Relaxed structures: SrZrP2O8

In SrZrP2O8, one O atom in 32 (site 7 of 8) was replaced by H, S or Se. All runs used one cell of 48 atoms, in which the atoms and the lattice relaxed.

SrZrP2O8 (P-1), relaxed in HSE06:
{"group": "P-1", "cell": {"a": 5.141, "b": 7.783, "c": 7.984, "alpha": 91.98, "beta": 96.25, "gamma": 90.5}, "sites": [["O", "2i", 0.0607, 0.6812, 0.7227], ["O", "2i", 0.0822, 0.2565, 0.7182], ["O", "2i", 0.1904, 0.4181, 0.969], ["O", "2i", 0.2426, 0.0908, 0.9694], ["O", "2i", 0.2696, 0.5845, 0.4691], ["O", "2i", 0.31, 0.8958, 0.5785], ["O", "2i", 0.4346, 0.7236, 0.1653], ["O", "2i", 0.4529, 0.3373, 0.2638], ["P", "2i", 0.2831, 0.2513, 0.878], ["P", "2i", 0.2983, 0.708, 0.6222], ["Sr", "2i", 0.2011, 0.0246, 0.2711], ["Zr", "2i", 0.1637, 0.5278, 0.2216]]}

SrZrP2O8 (P-1), relaxed in PBEsol:
{"group": "P-1", "cell": {"a": 5.141, "b": 7.711, "c": 7.921, "alpha": 92.37, "beta": 96.3, "gamma": 90.43}, "sites": [["O", "2i", 0.058, 0.6869, 0.7263], ["O", "2i", 0.0816, 0.2548, 0.7107], ["O", "2i", 0.1907, 0.4194, 0.9659], ["O", "2i", 0.2395, 0.0853, 0.965], ["O", "2i", 0.2691, 0.5793, 0.4722], ["O", "2i", 0.3134, 0.8991, 0.5772], ["O", "2i", 0.4315, 0.727, 0.1687], ["O", "2i", 0.4526, 0.335, 0.2575], ["P", "2i", 0.2832, 0.2482, 0.8736], ["P", "2i", 0.2986, 0.7098, 0.6245], ["Sr", "2i", 0.2027, 0.0243, 0.2709], ["Zr", "2i", 0.1619, 0.5275, 0.2216]]}

H substituting for O (site 7 of 8) in SrZrP2O8 (P-1), 1 in 32, spin-polarized, relaxed in HSE06:
48
Lattice="-4.3013 0.2616 -7.9915 5.114 7.905 0.0507 5.2114 -7.9095 -0.0874" pbc="T T T"
O 4.843 -0.448 -7.959
O 2.254 1.036 -7.99
O -0.241 -3.042 -7.87
O -0.549 -0.469 -7.949
O -0.075 4.908 -7.723
P -0.691 -1.726 -7.161
P 4.661 -1.678 -7.158
H 3.31 -1.871 -6.805
O -2.141 -1.936 -6.659
Zr 1.26 -3.705 -6.222
Zr 1.576 4.402 -6.178
Sr 1.968 -7.553 -5.961
O 0.317 -1.716 -5.986
O 2.934 -5.178 -5.893
O 5.503 -1.71 -5.87
O 0.249 2.869 -5.754
O 3.019 2.941 -5.832
Sr 1.485 0.551 -5.659
O 5.461 2.335 -5.659
P -1.037 2.512 -4.955
P 4.114 2.384 -4.895
O -0.923 1.015 -4.635
O 3.731 0.975 -4.485
O 1.863 -3.039 -4.389
O 1.828 4.765 -4.21
O 4.125 -4.518 -3.804
O 4.253 3.329 -3.704
O 7.249 -0.788 -3.384
O 1.778 -0.723 -3.356
P 7.07 -2.259 -3.051
P 1.824 -2.225 -3.108
O 0.564 -2.582 -2.29
O 3.064 -2.563 -2.264
O 5.725 -2.465 -2.298
Sr 4.255 -0.159 -2.264
O 0.648 2.179 -2.259
Sr -0.702 -0.103 -2.25
O 5.752 1.955 -2.064
O 2.999 5.18 -2.05
Zr 4.484 -4.107 -1.851
Zr 4.49 3.719 -1.716
O 3.067 -5.667 -1.373
O 2.987 2.307 -1.245
P 1.493 2.07 -0.957
P 6.731 1.985 -0.85
O 6.065 -4.622 -0.292
O 1.236 0.758 -0.294
O 6.175 3.302 -0.191

H substituting for O (site 7 of 8) in SrZrP2O8 (P-1), 1 in 32, spin-polarized, relaxed in PBEsol:
48
Lattice="-4.3135 0.2947 -7.8893 5.1235 7.8285 0.0171 5.2024 -7.8211 -0.0379" pbc="T T T"
O 4.803 -0.345 -7.774
O -0.221 -2.976 -7.686
O -0.503 -0.37 -7.727
O -0.078 4.898 -7.627
P -0.701 -1.654 -6.975
P 4.617 -1.6 -6.987
H 3.245 -1.879 -6.637
O 2.947 5.962 -6.519
Zr 1.238 -3.628 -6.092
Zr 1.542 4.386 -6.126
Sr 1.938 -7.449 -5.831
O 2.906 -5.079 -5.821
O 0.278 -1.692 -5.757
O 0.247 2.813 -5.752
O 2.996 2.908 -5.835
O 5.485 -1.653 -5.698
O 5.459 2.32 -5.677
Sr 1.486 0.574 -5.606
P 4.111 2.388 -4.885
P -1.047 2.503 -4.928
O -0.965 1.003 -4.579
O 3.741 0.983 -4.425
O 1.884 -3.029 -4.27
O 1.813 4.679 -4.149
O 4.139 -4.391 -3.749
O 4.273 3.395 -3.732
O 1.831 -0.656 -3.306
O 7.263 -0.731 -3.348
P 1.832 -2.157 -3.011
P 7.056 -2.198 -2.971
O 0.661 2.147 -2.305
O 0.527 -2.462 -2.222
O 5.697 -2.364 -2.209
Sr -0.724 -0.1 -2.207
Sr 4.243 -0.119 -2.182
O 5.77 1.965 -2.154
O 3.046 -2.509 -2.118
O 2.993 5.162 -1.993
Zr 4.502 -4.05 -1.789
Zr 4.502 3.71 -1.725
O 3.087 -5.635 -1.361
O 3.017 2.257 -1.275
P 1.508 2.016 -0.993
P 6.734 1.957 -0.912
O 6.062 -4.584 -0.262
O 1.247 0.685 -0.342
O 6.183 3.292 -0.251
O 6.505 0.727 -0.08

H substituting for O (site 7 of 8) in SrZrP2O8 (P-1), 1 in 32, spin-polarized, relaxed in r2SCAN:
48
Lattice="-4.336 0.3258 -7.8887 5.1231 7.883 0.0031 5.1937 -7.8703 0.0107" pbc="T T T"
O -0.257 -2.948 -7.663
O -0.547 -0.36 -7.666
O 4.839 -0.324 -7.666
O -0.12 4.973 -7.627
P -0.747 -1.65 -6.935
P 4.593 -1.589 -6.922
H 3.219 -1.791 -6.634
O 2.9 6.006 -6.526
Zr 1.214 -3.632 -6.055
Zr 1.512 4.412 -6.108
O 2.874 -5.127 -5.765
Sr 6.998 0.401 -5.814
O 0.207 2.842 -5.759
O 2.954 2.916 -5.811
O 0.205 -1.69 -5.709
O 5.408 2.36 -5.681
O 5.401 -1.687 -5.612
Sr 1.457 0.579 -5.603
P 4.082 2.412 -4.877
P -1.074 2.519 -4.93
O -0.976 1.034 -4.565
O 3.735 1.016 -4.402
O 1.879 -3.015 -4.235
O 1.81 4.732 -4.137
O 4.111 -4.416 -3.716
O 4.247 3.432 -3.742
O 1.818 -0.659 -3.279
O 7.206 -0.726 -3.307
P 1.838 -2.151 -2.983
P 7.045 -2.188 -2.924
O 0.69 2.194 -2.335
O 0.551 -2.473 -2.182
Sr -0.72 -0.09 -2.188
O 5.802 2.034 -2.183
O 3.054 -2.497 -2.104
O 5.71 -2.38 -2.145
Sr 4.28 -0.1 -2.137
O 3.009 5.252 -2.015
Zr 4.496 -4.059 -1.762
Zr 4.503 3.763 -1.739
O 3.088 -5.664 -1.315
O 3.025 2.299 -1.281
P 1.52 2.051 -1.024
P 6.73 1.986 -0.927
O 1.26 0.719 -0.391
O 6.063 -4.618 -0.237
O 6.174 3.292 -0.236
O 6.475 0.735 -0.144
